Relaxed structures: W2MoO9

Biaxial strain was applied to W2MoO9 in the (010) plane. Positive strain is tensile. Indices refer to the conventional cell of the ordered crystal (Cmmm). On the hexagonal axes of the simpler crystal in which Mo and W aren't told apart, (010) is of the type {10-10}. The atoms and the rest of the lattice relaxed, so that the only stress is the imposed one.

W2MoO9 (Cmmm), -1% biaxial strain in the (010) plane, relaxed in PBE (GPAW):
{"group": "Cmmm", "cell": {"a": 7.371, "b": 12.91, "c": 3.785}, "sites": [["Mo", "2b", 0, 0.5, 0], ["O", "2c", 0, 0.5, 0.5], ["O", "4f", 0.25, 0.25, 0.5], ["O", "4i", 0, 0.213, 0], ["O", "8p", 0.1781, 0.3927, 0], ["W", "4e", 0.25, 0.25, 0]]}

W2MoO9 (Cmmm), +1% biaxial strain in the (010) plane, relaxed in PBE (GPAW):
{"group": "Cmmm", "cell": {"a": 7.52, "b": 12.828, "c": 3.861}, "sites": [["Mo", "2b", 0, 0.5, 0], ["O", "2c", 0, 0.5, 0.5], ["O", "4f", 0.25, 0.25, 0.5], ["O", "4i", 0, 0.2152, 0], ["O", "8p", 0.1764, 0.3929, 0], ["W", "4e", 0.25, 0.25, 0]]}

W2MoO9 (Cmmm), +2% biaxial strain in the (010) plane, relaxed in PBE (GPAW):
{"group": "Cmmm", "cell": {"a": 7.594, "b": 12.789, "c": 3.899}, "sites": [["Mo", "2b", 0, 0.5, 0], ["O", "2c", 0, 0.5, 0.5], ["O", "4f", 0.25, 0.25, 0.5], ["O", "4i", 0, 0.216, 0], ["O", "8p", 0.1755, 0.3929, 0], ["W", "4e", 0.25, 0.25, 0]]}

W2MoO9 (Cmmm), +2% biaxial strain in the (010) plane, other dimensions held, relaxed in PBE (GPAW):
{"group": "Cmmm", "cell": {"a": 7.594, "b": 12.869, "c": 3.899}, "sites": [["Mo", "2b", 0, 0.5, 0], ["O", "2c", 0, 0.5, 0.5], ["O", "4f", 0.25, 0.25, 0.5], ["O", "4i", 0, 0.2162, 0], ["O", "8p", 0.1749, 0.3925, 0], ["W", "4e", 0.25, 0.25, 0]]}
